Relaxed structures: ZnIn2O4

A uniaxial stress strained ZnIn2O4 along [100]. Positive strain is tensile. Indices refer to the conventional cell of the ordered crystal (Pnma). The atoms and the rest of the lattice relaxed, so that the only stress is the imposed one.

ZnIn2O4 (Pnma), relaxed in PBEsol (VASP):
{"group": "Pnma", "cell": {"a": 10.423, "b": 3.291, "c": 10.514}, "sites": [["In", "4c", 0.1114, 0.75, 0.0824], ["In", "4c", 0.14, 0.75, 0.7152], ["O", "4c", 0.0245, 0.75, 0.8864], ["O", "4c", 0.0434, 0.25, 0.6223], ["O", "4c", 0.2252, 0.75, 0.2585], ["O", "4c", 0.2383, 0.25, 0.0388], ["Zn", "4c", 0.129, 0.75, 0.4183]]}

ZnIn2O4 (Pnma), -2.4% uniaxial strain along [100], relaxed in PBEsol (VASP):
{"group": "Pnma", "cell": {"a": 10.173, "b": 3.313, "c": 10.672}, "sites": [["In", "4c", 0.1099, 0.75, 0.0838], ["In", "4c", 0.1387, 0.75, 0.7147], ["O", "4c", 0.0275, 0.75, 0.8874], ["O", "4c", 0.0424, 0.25, 0.6245], ["O", "4c", 0.2251, 0.75, 0.2576], ["O", "4c", 0.2379, 0.25, 0.0407], ["Zn", "4c", 0.1326, 0.75, 0.4177]]}

ZnIn2O4 (Pnma), -1.2% uniaxial strain along [100], relaxed in PBEsol (VASP):
{"group": "Pnma", "cell": {"a": 10.298, "b": 3.302, "c": 10.589}, "sites": [["In", "4c", 0.1107, 0.75, 0.0831], ["In", "4c", 0.1394, 0.75, 0.715], ["O", "4c", 0.0259, 0.75, 0.8869], ["O", "4c", 0.043, 0.25, 0.6233], ["O", "4c", 0.2251, 0.75, 0.2582], ["O", "4c", 0.2381, 0.25, 0.0397], ["Zn", "4c", 0.1306, 0.75, 0.4181]]}

ZnIn2O4 (Pnma), +1.2% uniaxial strain along [100], relaxed in PBEsol (VASP):
{"group": "Pnma", "cell": {"a": 10.548, "b": 3.28, "c": 10.443}, "sites": [["In", "4c", 0.1121, 0.75, 0.0817], ["In", "4c", 0.1406, 0.75, 0.7153], ["O", "4c", 0.0233, 0.75, 0.8859], ["O", "4c", 0.0438, 0.25, 0.6211], ["O", "4c", 0.2253, 0.75, 0.2589], ["O", "4c", 0.2386, 0.25, 0.0379], ["Zn", "4c", 0.1275, 0.75, 0.4185]]}

ZnIn2O4 (Pnma), +2.4% uniaxial strain along [100], relaxed in PBEsol (VASP):
{"group": "Pnma", "cell": {"a": 10.673, "b": 3.268, "c": 10.371}, "sites": [["In", "4c", 0.1126, 0.75, 0.0811], ["In", "4c", 0.1413, 0.75, 0.7154], ["O", "4c", 0.0222, 0.75, 0.8853], ["O", "4c", 0.0445, 0.25, 0.6197], ["O", "4c", 0.2252, 0.75, 0.2593], ["O", "4c", 0.2387, 0.25, 0.037], ["Zn", "4c", 0.1259, 0.75, 0.4188]]}

ZnIn2O4 (Pnma), +2.4% uniaxial strain along [100], other dimensions held, relaxed in PBEsol (VASP):
{"group": "Pnma", "cell": {"a": 10.673, "b": 3.291, "c": 10.514}, "sites": [["In", "4c", 0.1132, 0.75, 0.0801], ["In", "4c", 0.1378, 0.75, 0.7137], ["O", "4c", 0.0215, 0.75, 0.8864], ["O", "4c", 0.0394, 0.25, 0.6249], ["O", "4c", 0.2284, 0.75, 0.2559], ["O", "4c", 0.2406, 0.25, 0.0369], ["Zn", "4c", 0.1304, 0.75, 0.4138]]}
